Relaxed structures: TaMo5

Biaxial strain was applied to TaMo5 in the (001) plane. Positive strain is tensile. Indices refer to the conventional cell of the ordered crystal (Cmmm). On the cubic axes of the simpler crystal in which Mo and Ta aren't told apart, (001) is of the type {110}. The atoms and the rest of the lattice relaxed, so that the only stress is the imposed one.

TaMo5 (Cmmm), relaxed in r2SCAN+SOC:
{"group": "Cmmm", "cell": {"a": 4.484, "b": 9.522, "c": 4.489}, "sites": [["Mo", "2c", 0, 0.5, 0.5], ["Mo", "4i", 0, 0.331, 0], ["Mo", "4j", 0, 0.1682, 0.5], ["Ta", "2a", 0, 0, 0]]}

TaMo5 (Cmmm), relaxed in HSE06:
{"group": "Cmmm", "cell": {"a": 4.472, "b": 9.501, "c": 4.458}, "sites": [["Mo", "2c", 0, 0.5, 0.5], ["Mo", "4i", 0, 0.3306, 0], ["Mo", "4j", 0, 0.1685, 0.5], ["Ta", "2a", 0, 0, 0]]}

TaMo5 (Cmmm), -1% biaxial strain in the (001) plane, relaxed in r2SCAN:
{"group": "Cmmm", "cell": {"a": 4.439, "b": 9.427, "c": 4.528}, "sites": [["Mo", "2c", 0, 0.5, 0.5], ["Mo", "4i", 0, 0.331, 0], ["Mo", "4j", 0, 0.168, 0.5], ["Ta", "2a", 0, 0, 0]]}

TaMo5 (Cmmm), -1% biaxial strain in the (001) plane, relaxed in PBEsol:
{"group": "Cmmm", "cell": {"a": 4.41, "b": 9.362, "c": 4.5}, "sites": [["Mo", "2c", 0, 0.5, 0.5], ["Mo", "4i", 0, 0.3312, 0], ["Mo", "4j", 0, 0.168, 0.5], ["Ta", "2a", 0, 0, 0]]}

TaMo5 (Cmmm), -1% biaxial strain in the (001) plane, relaxed in r2SCAN+SOC:
{"group": "Cmmm", "cell": {"a": 4.439, "b": 9.426, "c": 4.528}, "sites": [["Mo", "2c", 0, 0.5, 0.5], ["Mo", "4i", 0, 0.331, 0], ["Mo", "4j", 0, 0.168, 0.5], ["Ta", "2a", 0, 0, 0]]}

TaMo5 (Cmmm), -1% biaxial strain in the (001) plane, relaxed in HSE06:
{"group": "Cmmm", "cell": {"a": 4.427, "b": 9.404, "c": 4.503}, "sites": [["Mo", "2c", 0, 0.5, 0.5], ["Mo", "4i", 0, 0.3306, 0], ["Mo", "4j", 0, 0.1683, 0.5], ["Ta", "2a", 0, 0, 0]]}

TaMo5 (Cmmm), +1% biaxial strain in the (001) plane, relaxed in r2SCAN:
{"group": "Cmmm", "cell": {"a": 4.528, "b": 9.617, "c": 4.45}, "sites": [["Mo", "2c", 0, 0.5, 0.5], ["Mo", "4i", 0, 0.3309, 0], ["Mo", "4j", 0, 0.1684, 0.5], ["Ta", "2a", 0, 0, 0]]}

TaMo5 (Cmmm), +1% biaxial strain in the (001) plane, relaxed in PBEsol:
{"group": "Cmmm", "cell": {"a": 4.499, "b": 9.551, "c": 4.419}, "sites": [["Mo", "2c", 0, 0.5, 0.5], ["Mo", "4i", 0, 0.3312, 0], ["Mo", "4j", 0, 0.1683, 0.5], ["Ta", "2a", 0, 0, 0]]}

TaMo5 (Cmmm), +1% biaxial strain in the (001) plane, relaxed in r2SCAN+SOC:
{"group": "Cmmm", "cell": {"a": 4.529, "b": 9.616, "c": 4.45}, "sites": [["Mo", "2c", 0, 0.5, 0.5], ["Mo", "4i", 0, 0.3309, 0], ["Mo", "4j", 0, 0.1684, 0.5], ["Ta", "2a", 0, 0, 0]]}

TaMo5 (Cmmm), +1% biaxial strain in the (001) plane, relaxed in HSE06:
{"group": "Cmmm", "cell": {"a": 4.517, "b": 9.594, "c": 4.42}, "sites": [["Mo", "2c", 0, 0.5, 0.5], ["Mo", "4i", 0, 0.3305, 0], ["Mo", "4j", 0, 0.1687, 0.5], ["Ta", "2a", 0, 0, 0]]}

TaMo5 (Cmmm), +2% biaxial strain in the (001) plane, relaxed in r2SCAN:
{"group": "Cmmm", "cell": {"a": 4.573, "b": 9.712, "c": 4.408}, "sites": [["Mo", "2c", 0, 0.5, 0.5], ["Mo", "4i", 0, 0.3309, 0], ["Mo", "4j", 0, 0.1686, 0.5], ["Ta", "2a", 0, 0, 0]]}

TaMo5 (Cmmm), +2% biaxial strain in the (001) plane, relaxed in PBEsol:
{"group": "Cmmm", "cell": {"a": 4.544, "b": 9.646, "c": 4.378}, "sites": [["Mo", "2c", 0, 0.5, 0.5], ["Mo", "4i", 0, 0.3312, 0], ["Mo", "4j", 0, 0.1685, 0.5], ["Ta", "2a", 0, 0, 0]]}

TaMo5 (Cmmm), +2% biaxial strain in the (001) plane, relaxed in r2SCAN+SOC:
{"group": "Cmmm", "cell": {"a": 4.574, "b": 9.712, "c": 4.408}, "sites": [["Mo", "2c", 0, 0.5, 0.5], ["Mo", "4i", 0, 0.331, 0], ["Mo", "4j", 0, 0.1686, 0.5], ["Ta", "2a", 0, 0, 0]]}

TaMo5 (Cmmm), +2% biaxial strain in the (001) plane, relaxed in HSE06:
{"group": "Cmmm", "cell": {"a": 4.562, "b": 9.689, "c": 4.381}, "sites": [["Mo", "2c", 0, 0.5, 0.5], ["Mo", "4i", 0, 0.3305, 0], ["Mo", "4j", 0, 0.169, 0.5], ["Ta", "2a", 0, 0, 0]]}

TaMo5 (Cmmm), +2% biaxial strain in the (001) plane, other dimensions held, relaxed in r2SCAN:
{"group": "Cmmm", "cell": {"a": 4.573, "b": 9.712, "c": 4.489}, "sites": [["Mo", "2c", 0, 0.5, 0.5], ["Mo", "4i", 0, 0.3308, 0], ["Mo", "4j", 0, 0.1684, 0.5], ["Ta", "2a", 0, 0, 0]]}

TaMo5 (Cmmm), +2% biaxial strain in the (001) plane, other dimensions held, relaxed in PBEsol:
{"group": "Cmmm", "cell": {"a": 4.544, "b": 9.646, "c": 4.46}, "sites": [["Mo", "2c", 0, 0.5, 0.5], ["Mo", "4i", 0, 0.331, 0], ["Mo", "4j", 0, 0.1684, 0.5], ["Ta", "2a", 0, 0, 0]]}

TaMo5 (Cmmm), +2% biaxial strain in the (001) plane, other dimensions held, relaxed in r2SCAN+SOC:
{"group": "Cmmm", "cell": {"a": 4.574, "b": 9.712, "c": 4.489}, "sites": [["Mo", "2c", 0, 0.5, 0.5], ["Mo", "4i", 0, 0.3308, 0], ["Mo", "4j", 0, 0.1685, 0.5], ["Ta", "2a", 0, 0, 0]]}

TaMo5 (Cmmm), +2% biaxial strain in the (001) plane, other dimensions held, relaxed in HSE06:
{"group": "Cmmm", "cell": {"a": 4.562, "b": 9.689, "c": 4.458}, "sites": [["Mo", "2c", 0, 0.5, 0.5], ["Mo", "4i", 0, 0.3304, 0], ["Mo", "4j", 0, 0.1688, 0.5], ["Ta", "2a", 0, 0, 0]]}
